Relaxed structures: Ga5Al3Se6S2

Biaxial strain was applied to Ga5Al3Se6S2 in the (0001) plane. Positive strain is tensile. Indices refer to the conventional cell of the ordered crystal (P3m1). The atoms and the rest of the lattice relaxed, so that the only stress is the imposed one.

Ga5Al3Se6S2 (P3m1), -1% biaxial strain in the (0001) plane, relaxed in PBE+D3(BJ) (GPAW):
{"group": "P3m1", "cell": {"a": 3.681, "c": 32.031}, "sites": [["Al", "1a", 0, 0, 0.7125], ["Al", "1a", 0, 0, 0.7925], ["Al", "1c", "2/3", "1/3", 0.2131], ["Ga", "1b", "1/3", "2/3", 0.0381], ["Ga", "1b", "1/3", "2/3", 0.4606], ["Ga", "1b", "1/3", "2/3", 0.537], ["Ga", "1b", "1/3", "2/3", 0.9615], ["Ga", "1c", "2/3", "1/3", 0.2913], ["S", "1a", 0, 0, 0.9284], ["S", "1b", "1/3", "2/3", 0.3248], ["Se", "1a", 0, 0, 0.0766], ["Se", "1b", "1/3", "2/3", 0.1759], ["Se", "1b", "1/3", "2/3", 0.6751], ["Se", "1b", "1/3", "2/3", 0.8299], ["Se", "1c", "2/3", "1/3", 0.4222], ["Se", "1c", "2/3", "1/3", 0.5755]]}

Ga5Al3Se6S2 (P3m1), +1% biaxial strain in the (0001) plane, relaxed in PBE+D3(BJ) (GPAW):
{"group": "P3m1", "cell": {"a": 3.755, "c": 31.671}, "sites": [["Al", "1a", 0, 0, 0.712], ["Al", "1a", 0, 0, 0.7929], ["Al", "1c", "2/3", "1/3", 0.2127], ["Ga", "1b", "1/3", "2/3", 0.0385], ["Ga", "1b", "1/3", "2/3", 0.4601], ["Ga", "1b", "1/3", "2/3", 0.5375], ["Ga", "1b", "1/3", "2/3", 0.961], ["Ga", "1c", "2/3", "1/3", 0.2917], ["S", "1a", 0, 0, 0.9288], ["S", "1b", "1/3", "2/3", 0.3244], ["Se", "1a", 0, 0, 0.0764], ["Se", "1b", "1/3", "2/3", 0.1762], ["Se", "1b", "1/3", "2/3", 0.6754], ["Se", "1b", "1/3", "2/3", 0.8296], ["Se", "1c", "2/3", "1/3", 0.4225], ["Se", "1c", "2/3", "1/3", 0.5753]]}

Ga5Al3Se6S2 (P3m1), +2% biaxial strain in the (0001) plane, relaxed in PBE+D3(BJ) (GPAW):
{"group": "P3m1", "cell": {"a": 3.792, "c": 31.491}, "sites": [["Al", "1a", 0, 0, 0.7119], ["Al", "1a", 0, 0, 0.7932], ["Al", "1c", "2/3", "1/3", 0.2124], ["Ga", "1b", "1/3", "2/3", 0.0389], ["Ga", "1b", "1/3", "2/3", 0.4598], ["Ga", "1b", "1/3", "2/3", 0.5377], ["Ga", "1b", "1/3", "2/3", 0.9608], ["Ga", "1c", "2/3", "1/3", 0.2919], ["S", "1a", 0, 0, 0.929], ["S", "1b", "1/3", "2/3", 0.3242], ["Se", "1a", 0, 0, 0.0763], ["Se", "1b", "1/3", "2/3", 0.1763], ["Se", "1b", "1/3", "2/3", 0.6755], ["Se", "1b", "1/3", "2/3", 0.8295], ["Se", "1c", "2/3", "1/3", 0.4224], ["Se", "1c", "2/3", "1/3", 0.5752]]}

Ga5Al3Se6S2 (P3m1), +2% biaxial strain in the (0001) plane, other dimensions held, relaxed in PBE+D3(BJ) (GPAW):
{"group": "P3m1", "cell": {"a": 3.792, "c": 31.855}, "sites": [["Al", "1a", 0, 0, 0.7122], ["Al", "1a", 0, 0, 0.7927], ["Al", "1c", "2/3", "1/3", 0.2128], ["Ga", "1b", "1/3", "2/3", 0.0386], ["Ga", "1b", "1/3", "2/3", 0.4601], ["Ga", "1b", "1/3", "2/3", 0.5372], ["Ga", "1b", "1/3", "2/3", 0.9613], ["Ga", "1c", "2/3", "1/3", 0.2915], ["S", "1a", 0, 0, 0.9297], ["S", "1b", "1/3", "2/3", 0.3236], ["Se", "1a", 0, 0, 0.0757], ["Se", "1b", "1/3", "2/3", 0.177], ["Se", "1b", "1/3", "2/3", 0.6762], ["Se", "1b", "1/3", "2/3", 0.8288], ["Se", "1c", "2/3", "1/3", 0.423], ["Se", "1c", "2/3", "1/3", 0.5744]]}
